Relaxed structures: SnSi5

One point defect at a time was put into SnSi5: Si vacancy (site 1 of 5); Si vacancy (site 3 of 5); Sn vacancy. The perfect cell has 24 atoms. Its lattice was held, and the atoms relaxed.

A neutral Si vacancy (site 1 of 5) in SnSi5 (P21/m), 24-atom cell, relaxed in r2SCAN (VASP):
23
Lattice="-5.624 3.9699 -0.0032 5.624 3.9699 0.0032 -0.0068 -3.9699 -11.942" pbc="T T T"
Si 4.944 0.992 -10.268
Si 0.666 -0.983 -10.067
Si 0.666 2.968 -10.067
Si -0.724 0.992 -10.006
Sn 3.46 0.992 -8.053
Si 1.782 -0.969 -7.959
Si 1.782 2.954 -7.959
Sn -2.167 0.992 -7.675
Si 0.564 -0.952 -5.917
Si 0.564 2.937 -5.917
Si -0.672 4.962 -5.887
Si -0.799 0.992 -5.167
Sn -3.289 2.683 -4.028
Sn 2.335 3.271 -4.025
Si -1.964 4.962 -3.918
Si -0.559 0.992 -2.368
Si -4.902 2.941 -1.957
Si 0.722 3.014 -1.953
Si -0.663 4.962 -1.922
Si 3.542 4.962 -0.314
Si -3.482 2.966 -0.042
Si 2.142 2.988 -0.039
Si -2.132 4.962 -0.012

A neutral Si vacancy (site 1 of 5) in SnSi5 (P21/m), 24-atom cell, relaxed in PBEsol (GPAW):
23
Lattice="-5.6108 3.9669 -0.0033 5.6108 3.9669 0.0033 -0.007 -3.9669 -11.9312" pbc="T T T"
Si 4.928 0.992 -10.277
Si 0.666 -0.983 -10.058
Si 0.666 2.967 -10.058
Si -0.724 0.992 -9.979
Sn 3.46 0.992 -8.055
Si 1.783 -0.97 -7.942
Si 1.783 2.954 -7.942
Sn -2.146 0.992 -7.635
Si 0.565 -0.943 -5.895
Si 0.565 2.927 -5.895
Si -0.666 4.959 -5.881
Si -0.806 0.992 -5.123
Sn -3.256 2.653 -4.017
Sn 2.355 3.297 -4.014
Si -1.976 4.959 -3.915
Si -0.596 0.992 -2.416
Si -4.901 2.948 -1.971
Si 0.71 3.002 -1.967
Si -0.661 4.959 -1.922
Si 3.528 4.959 -0.346
Si -3.478 2.966 -0.05
Si 2.133 2.984 -0.047
Si -2.126 4.959 -0.008

A neutral Si vacancy (site 3 of 5) in SnSi5 (P21/m), 24-atom cell, relaxed in r2SCAN (VASP):
23
Lattice="-5.624 3.9699 -0.0032 5.624 3.9699 0.0032 -0.0068 -3.9699 -11.942" pbc="T T T"
Si 4.891 0.992 -10.355
Si 0.613 -0.983 -10.154
Si 0.613 2.968 -10.154
Si -0.776 0.992 -10.094
Sn 3.407 0.992 -8.141
Si 1.729 -0.969 -8.046
Si 1.729 2.954 -8.046
Sn -2.22 0.992 -7.762
Si 0.511 -0.952 -6.005
Si 0.511 2.937 -6.005
Si -0.725 4.962 -5.974
Si -0.851 0.992 -5.255
Sn -3.342 2.683 -4.116
Sn 2.282 3.272 -4.113
Si -2.017 4.962 -4.006
Si -0.612 0.992 -2.455
Si -4.956 2.941 -2.044
Si 0.668 3.014 -2.041
Si -0.716 4.962 -2.009
Si 3.489 4.962 -0.401
Si -3.535 2.966 -0.13
Si 2.089 2.988 -0.126
Si -2.185 4.962 -0.1

A neutral Si vacancy (site 3 of 5) in SnSi5 (P21/m), 24-atom cell, relaxed in PBEsol (GPAW):
23
Lattice="-5.6108 3.9669 -0.0033 5.6108 3.9669 0.0033 -0.007 -3.9669 -11.9312" pbc="T T T"
Si 4.875 0.992 -10.365
Si 0.613 -0.983 -10.145
Si -0.777 0.992 -10.066
Si 0.613 2.967 -10.145
Sn 3.408 0.992 -8.143
Si 1.73 -0.97 -8.029
Si 1.73 2.954 -8.029
Sn -2.199 0.992 -7.723
Si 0.512 -0.943 -5.983
Si 0.512 2.927 -5.983
Si -0.719 4.959 -5.969
Si -0.859 0.992 -5.211
Sn -3.309 2.654 -4.105
Sn 2.302 3.297 -4.101
Si -2.028 4.959 -4.002
Si -0.649 0.992 -2.504
Si -4.954 2.948 -2.058
Si 0.657 3.002 -2.055
Si -0.714 4.959 -2.01
Si 3.475 4.959 -0.433
Si -3.53 2.966 -0.138
Si 2.08 2.984 -0.135
Si -2.179 4.959 -0.095

A neutral Sn vacancy in SnSi5 (P21/m), 24-atom cell, relaxed in r2SCAN (VASP):
23
Lattice="-5.624 3.9699 -0.0032 5.624 3.9699 0.0032 -0.0068 -3.9699 -11.942" pbc="T T T"
Si 2.167 -0.992 -11.871
Si 0.683 2.977 -10.182
Si -0.668 0.986 -10.13
Si 4.956 0.999 -10.126
Si 0.702 -0.992 -9.939
Si 1.899 2.977 -8.108
Sn -2.119 1.015 -7.942
Sn 3.505 0.97 -7.939
Si 1.803 -0.992 -7.768
Si 0.716 2.977 -6.056
Si -0.664 1.069 -5.749
Si -0.664 4.886 -5.749
Si 0.563 -0.992 -5.639
Si -2.058 1.478 -3.89
Sn 2.313 2.977 -3.943
Si -2.058 4.477 -3.89
Si -4.991 2.977 -2.223
Si -0.663 1.047 -2.017
Si -0.663 4.908 -2.017
Si 0.728 2.977 -1.824
Si -3.509 2.977 -0.237
Si -2.102 4.956 -0.09
Si 3.522 4.968 -0.087

A neutral Sn vacancy in SnSi5 (P21/m), 24-atom cell, relaxed in PBEsol (GPAW):
23
Lattice="-5.6108 3.9669 -0.0033 5.6108 3.9669 0.0033 -0.007 -3.9669 -11.9312" pbc="T T T"
Si 2.16 -0.992 -11.83
Si 0.686 2.975 -10.241
Si -0.669 0.979 -10.122
Si 4.942 1.004 -10.119
Si 0.714 -0.992 -9.852
Si 1.889 2.975 -8.136
Sn -2.102 1.012 -7.914
Sn 3.508 0.971 -7.911
Si 1.802 -0.992 -7.617
Si 0.718 2.975 -6.055
Si -0.665 1.062 -5.707
Si -0.665 4.888 -5.707
Si 0.591 -0.992 -5.356
Si -2.115 1.57 -3.89
Sn 2.332 2.975 -3.939
Si -2.115 4.381 -3.89
Si -4.947 2.975 -2.475
Si -0.663 1.038 -2.064
Si -0.663 4.912 -2.064
Si 0.725 2.975 -1.818
Si -3.505 2.975 -0.354
Si -2.091 4.952 -0.119
Si 3.52 4.965 -0.116
